Relaxed structures: SrTiPt2Ga2

Hydrostatic pressure was applied to SrTiPt2Ga2. The atoms and the lattice relaxed at each pressure.

SrTiPt2Ga2 (Imm2), unstable to distortion according to a learned potential, relaxed in r2SCAN (VASP):
{"group": "Imm2", "cell": {"a": 3.764, "b": 8.501, "c": 7.346}, "sites": [["Ga", "4d", 0, 0.1664, 0.4325], ["Pt", "4d", 0, 0.1702, 0.0683], ["Sr", "2b", 0, 0.5, 0.2602], ["Ti", "2b", 0, 0.5, 0.738]]}

SrTiPt2Ga2 (Imm2), unstable to distortion according to a learned potential, relaxed in PBEsol (SIESTA):
{"group": "Imm2", "cell": {"a": 3.818, "b": 8.373, "c": 7.195}, "sites": [["Ga", "4d", 0, 0.1647, 0.5632], ["Pt", "4d", 0, 0.1668, 0.9352], ["Sr", "2b", 0, 0.5, 0.741], ["Ti", "2b", 0, 0.5, 0.2624]]}

SrTiPt2Ga2 (Imm2), at 0.5 GPa, relaxed in PBE (VASP):
{"group": "Imm2", "cell": {"a": 3.793, "b": 8.575, "c": 7.359}, "sites": [["Ga", "4d", 0, 0.1662, 0.4335], ["Pt", "4d", 0, 0.1682, 0.0684], ["Sr", "2b", 0, 0.5, 0.2591], ["Ti", "2b", 0, 0.5, 0.7371]]}

SrTiPt2Ga2 (Imm2), at 0.5 GPa, relaxed in PBEsol (SIESTA):
{"group": "Imm2", "cell": {"a": 3.826, "b": 8.346, "c": 7.162}, "sites": [["Ga", "4d", 0, 0.1645, 0.5626], ["Pt", "4d", 0, 0.1668, 0.9359], ["Sr", "2b", 0, 0.5, 0.7411], ["Ti", "2b", 0, 0.5, 0.2618]]}

SrTiPt2Ga2 (Imm2), at 1 GPa, relaxed in PBE (VASP):
{"group": "Imm2", "cell": {"a": 3.796, "b": 8.548, "c": 7.334}, "sites": [["Ga", "4d", 0, 0.166, 0.5662], ["Pt", "4d", 0, 0.1683, 0.9322], ["Sr", "2b", 0, 0.5, 0.741], ["Ti", "2b", 0, 0.5, 0.2624]]}

SrTiPt2Ga2 (Imm2), at 1 GPa, relaxed in PBEsol (SIESTA):
{"group": "Imm2", "cell": {"a": 3.831, "b": 8.324, "c": 7.137}, "sites": [["Ga", "4d", 0, 0.1643, 0.5623], ["Pt", "4d", 0, 0.1669, 0.9364], ["Sr", "2b", 0, 0.5, 0.7413], ["Ti", "2b", 0, 0.5, 0.2614]]}

SrTiPt2Ga2 (Imm2), at 2 GPa, relaxed in PBE (VASP):
{"group": "Imm2", "cell": {"a": 3.805, "b": 8.492, "c": 7.28}, "sites": [["Ga", "4d", 0, 0.1654, 0.4347], ["Pt", "4d", 0, 0.1683, 0.0666], ["Sr", "2b", 0, 0.5, 0.2589], ["Ti", "2b", 0, 0.5, 0.7386]]}

SrTiPt2Ga2 (Imm2), at 2 GPa, relaxed in r2SCAN (VASP):
{"group": "Imm2", "cell": {"a": 3.783, "b": 8.388, "c": 7.25}, "sites": [["Ga", "4d", 0, 0.165, 0.434], ["Pt", "4d", 0, 0.1704, 0.066], ["Sr", "2b", 0, 0.5, 0.2604], ["Ti", "2b", 0, 0.5, 0.7397]]}

SrTiPt2Ga2 (Imm2), at 2 GPa, relaxed in PBEsol (SIESTA):
{"group": "Imm2", "cell": {"a": 3.844, "b": 8.275, "c": 7.083}, "sites": [["Ga", "4d", 0, 0.1639, 0.4387], ["Pt", "4d", 0, 0.167, 0.0624], ["Sr", "2b", 0, 0.5, 0.2585], ["Ti", "2b", 0, 0.5, 0.7394]]}
